Relaxed structures: TiVN2

In TiVN2, every Ti atom was replaced by Zr or Hf. Each began in the structure of TiVN2, and the atoms and the lattice relaxed within its symmetry.

TiVN2 (R-3m), unstable to distortion according to a learned potential, relaxed in r2SCAN (VASP):
{"group": "R-3m", "cell": {"a": 2.957, "c": 14.387}, "sites": [["N", "6c", 0, 0, 0.2507], ["Ti", "3b", 0, 0, 0.5], ["V", "3a", 0, 0, 0]]}

TiVN2 (R-3m), unstable to distortion according to a learned potential, relaxed in PBEsol (VASP):
{"group": "R-3m", "cell": {"a": 2.933, "c": 14.278}, "sites": [["N", "6c", 0, 0, 0.2512], ["Ti", "3b", 0, 0, 0.5], ["V", "3a", 0, 0, 0]]}

HfVN2 (R-3m), unstable to distortion according to a learned potential, relaxed in PBEsol (VASP):
{"group": "R-3m", "cell": {"a": 3.078, "c": 14.547}, "sites": [["Hf", "3b", 0, 0, 0.5], ["N", "6c", 0, 0, 0.2542], ["V", "3a", 0, 0, 0]]}

HfVN2 (R-3m), held on the lattice of TiVN2, relaxed in r2SCAN (VASP):
{"group": "R-3m", "cell": {"a": 2.957, "c": 14.382}, "sites": [["Hf", "3b", 0, 0, 0.5], ["N", "6c", 0, 0, 0.2551], ["V", "3a", 0, 0, 0]]}

HfVN2 (R-3m), held on the lattice of TiVN2, relaxed in PBEsol (VASP):
{"group": "R-3m", "cell": {"a": 2.933, "c": 14.278}, "sites": [["Hf", "3b", 0, 0, 0.5], ["N", "6c", 0, 0, 0.2564], ["V", "3a", 0, 0, 0]]}
